Relaxed structures: ZnGa2GeN4

In ZnGa2GeN4, every Ga atom was replaced by B, Sc or Y. Each began in the structure of ZnGa2GeN4, and the atoms and the lattice relaxed within its symmetry.

ZnGa2GeN4 (I-42m), relaxed in PBEsol (VASP):
{"group": "I-42m", "cell": {"a": 4.519, "c": 8.876}, "sites": [["Ga", "4d", 0, 0.5, 0.25], ["Ge", "2b", 0, 0, 0.5], ["N", "8i", 0.2348, 0.2348, 0.6252], ["Zn", "2a", 0, 0, 0]]}

ZnGa2GeN4 (I-42m), relaxed in N12 (VASP):
{"group": "I-42m", "cell": {"a": 4.508, "c": 8.831}, "sites": [["Ga", "4d", 0, 0.5, 0.25], ["Ge", "2b", 0, 0, 0.5], ["N", "8i", 0.2332, 0.2332, 0.6254], ["Zn", "2a", 0, 0, 0]]}

ZnGa2GeN4 (I-42m), relaxed in HSE06 (VASP):
{"group": "I-42m", "cell": {"a": 4.528, "c": 8.864}, "sites": [["Ga", "4d", 0, 0.5, 0.25], ["Ge", "2b", 0, 0, 0.5], ["N", "8i", 0.2327, 0.2327, 0.6254], ["Zn", "2a", 0, 0, 0]]}

ZnB2GeN4 (I-42m), relaxed in PBEsol (VASP):
{"group": "I-42m", "cell": {"a": 3.97, "c": 8.411}, "sites": [["B", "4d", 0, 0.5, 0.25], ["Ge", "2b", 0, 0, 0.5], ["N", "8i", 0.241, 0.241, 0.6508], ["Zn", "2a", 0, 0, 0]]}

ZnB2GeN4 (I-42m), relaxed in N12 (VASP):
{"group": "I-42m", "cell": {"a": 3.946, "c": 8.356}, "sites": [["B", "4d", 0, 0.5, 0.25], ["Ge", "2b", 0, 0, 0.5], ["N", "8i", 0.2398, 0.2398, 0.651], ["Zn", "2a", 0, 0, 0]]}

ZnB2GeN4 (I-42m), relaxed in r2SCAN (VASP):
{"group": "I-42m", "cell": {"a": 3.984, "c": 8.412}, "sites": [["B", "4d", 0, 0.5, 0.25], ["Ge", "2b", 0, 0, 0.5], ["N", "8i", 0.2404, 0.2404, 0.6502], ["Zn", "2a", 0, 0, 0]]}

ZnB2GeN4 (I-42m), relaxed in HSE06 (VASP):
{"group": "I-42m", "cell": {"a": 3.974, "c": 8.379}, "sites": [["B", "4d", 0, 0.5, 0.25], ["Ge", "2b", 0, 0, 0.5], ["N", "8i", 0.2395, 0.2395, 0.6503], ["Zn", "2a", 0, 0, 0]]}

ZnSc2GeN4 (I-42m), relaxed in N12 (VASP):
{"group": "I-42m", "cell": {"a": 4.703, "c": 9.166}, "sites": [["Ge", "2b", 0, 0, 0.5], ["N", "8i", 0.2291, 0.2291, 0.6178], ["Sc", "4d", 0, 0.5, 0.25], ["Zn", "2a", 0, 0, 0]]}

ZnY2GeN4 (I-42m), relaxed in N12 (VASP):
{"group": "I-42m", "cell": {"a": 4.941, "c": 9.459}, "sites": [["Ge", "2b", 0, 0, 0.5], ["N", "8i", 0.2257, 0.2257, 0.6089], ["Y", "4d", 0, 0.5, 0.25], ["Zn", "2a", 0, 0, 0]]}

ZnSc2GeN4 (I-42m), held on the lattice of ZnGa2GeN4, relaxed in PBEsol (VASP):
{"group": "I-42m", "cell": {"a": 4.519, "c": 8.876}, "sites": [["Ge", "2b", 0, 0, 0.5], ["N", "8i", 0.2353, 0.2353, 0.6154], ["Sc", "4d", 0, 0.5, 0.25], ["Zn", "2a", 0, 0, 0]]}

ZnSc2GeN4 (I-42m), held on the lattice of ZnGa2GeN4, relaxed in N12 (VASP):
{"group": "I-42m", "cell": {"a": 4.508, "c": 8.831}, "sites": [["Ge", "2b", 0, 0, 0.5], ["N", "8i", 0.2335, 0.2335, 0.616], ["Sc", "4d", 0, 0.5, 0.25], ["Zn", "2a", 0, 0, 0]]}

ZnSc2GeN4 (I-42m), held on the lattice of ZnGa2GeN4, relaxed in r2SCAN (VASP):
{"group": "I-42m", "cell": {"a": 4.531, "c": 8.881}, "sites": [["Ge", "2b", 0, 0, 0.5], ["N", "8i", 0.2346, 0.2346, 0.615], ["Sc", "4d", 0, 0.5, 0.25], ["Zn", "2a", 0, 0, 0]]}

ZnSc2GeN4 (I-42m), held on the lattice of ZnGa2GeN4, relaxed in HSE06 (VASP):
{"group": "I-42m", "cell": {"a": 4.528, "c": 8.864}, "sites": [["Ge", "2b", 0, 0, 0.5], ["N", "8i", 0.2331, 0.2331, 0.6156], ["Sc", "4d", 0, 0.5, 0.25], ["Zn", "2a", 0, 0, 0]]}
